Crystal record: TaIrCuAl5 (P3m1)

The starting structure is that of IrAl3 (P6_3/mmc), with 1/6 of the Al replaced by Ta and 1/2 of the Ir replaced by Cu in one ordered arrangement.

The geometry is from r2SCAN (VASP, 500 eV cutoff) under symmetry constraints. Single-point runs followed with the hybrid HSE06 (VASP). Values from PBEsol (GPAW) and the machine-learned potential PET-OMat-S follow a separate relaxation.

Computing times, on virtual CPUs of a shared Intel Xeon server
Method | k-points | One run
r2SCAN (VASP) | 10×10×4 | not given
r2SCAN (GPAW) | 10×10×4 | 1.9 min on 6 CPUs
PBEsol (GPAW) | 10×10×4 | 1.9 min on 2 CPUs
MS2 (VASP) | 10×10×4 | not given
TM (VASP) | 10×10×4 | not given
HSE06 (VASP) | 8×8×4 | not given
PET-OMat-S | n/a | under 1 s on 1 CPU
One run is the wall time to compute the 8-atom cell from scratch, at fixed geometry with those k-points, plus any analysis of its bands, orbitals and charges, which differs between methods. HSE06 (VASP) takes its exact exchange from every second k-point along each axis.

A machine-learned potential finds that this structure, once disturbed, distorts and gains at least 32 meV per atom. HSE06 tends to make a metal's bands too wide and its moments too large, so a GGA is often nearer to measurement. The density of states is a broadened average over interpolated bands, and can be 20% or more from the value at the Fermi level itself.

Method | Formation energy (eV/atom) | Volume per atom (Å³) | Bulk modulus (GPa) | Density of states at E_F (states/eV per atom)
r2SCAN | −0.368 | 15.49 | n/a | 0.41
HSE06 | n/a | n/a | n/a | 0.32
PBEsol | −0.298 | 15.51 | n/a | 0.44
PET-OMat-S | −0.322 | 15.80 | 130 | n/a

It has no band gap in r2SCAN. It has none in HSE06 either.

At 0 K, PET-OMat-S finds it unstable, with imaginary vibration in a supercell of 32 atoms (down to 59i cm⁻¹).

The crystal is trigonal (P3m1). Its primitive cell in POSCAR format:
TaIrCuAl5
1.0
4.1748 0 0
-2.0874 3.6155 0
0 0 8.2113
Al Cu Ta Ir
5 1 1 1
Direct
0 0 0.2881
0 0 0.7211
0.6667 0.3333 0.085
0.6667 0.3333 0.4132
0.3333 0.6667 0.9139
0.6667 0.3333 0.7838
0.3333 0.6667 0.5702
0.3333 0.6667 0.2246